Relaxed structures: GaSn2Bi

Films of GaSn2Bi with (110) faces were cut to different thicknesses. Each has the bulk's composition, and bare surfaces. The in-plane lattice was held at the bulk's, and all atoms relaxed.

The (110) surface of GaSn2Bi (I-42d), 4.5 Å film, relaxed in PBEsol (GPAW):
8
Lattice="7.9019 -0.0014 0 -2.684 7.4321 0 0 0 15.6359" pbc="T T F"
Bi 2.639 7.021 6.256
Sn -0.814 6.79 6.401
Sn -0.24 1.287 7.388
Ga 4.863 5.339 7.365
Sn 3.711 1.286 8.248
Ga 0.912 5.34 8.271
Sn 3.137 6.789 9.235
Bi -1.312 7.021 9.38

The (110) surface of GaSn2Bi (I-42d), 6.8 Å film, relaxed in PBEsol (GPAW):
12
Lattice="7.9019 -0.0014 0 -2.684 7.4321 0 0 0 17.9072" pbc="T T F"
Sn -1.344 6.714 6.203
Bi 1.611 7.23 6.467
Ga 6.232 4.204 7.147
Sn 4.109 2.582 7.334
Sn -0.074 2.775 8.785
Ga 2.411 3.855 8.954
Bi -2.426 7.251 8.954
Sn 2.582 6.558 9.123
Sn 4.184 2.689 10.573
Ga 3.379 0.141 10.76
Bi -1.035 3.461 11.44
Sn -1.554 6.415 11.704

The (110) surface of GaSn2Bi (I-42d), 9.1 Å film, relaxed in PBEsol (GPAW):
16
Lattice="7.9019 -0.0014 0 -2.684 7.4321 0 0 0 20.1786" pbc="T T F"
Sn -1.397 6.713 6.184
Bi 1.555 7.31 6.411
Ga 6.35 4.207 7.152
Sn 4.225 2.628 7.302
Sn -0.001 2.748 8.812
Bi 5.209 7.191 8.854
Ga 2.494 3.697 8.951
Sn 2.362 6.377 9.068
Sn 3.704 2.661 11.111
Ga 1.152 7.413 11.228
Bi 6.551 3.475 11.324
Sn -1.343 6.464 11.367
Sn 2.883 6.344 12.877
Ga 7.692 0.491 13.026
Bi 2.897 3.594 13.768
Sn -0.055 2.997 13.994
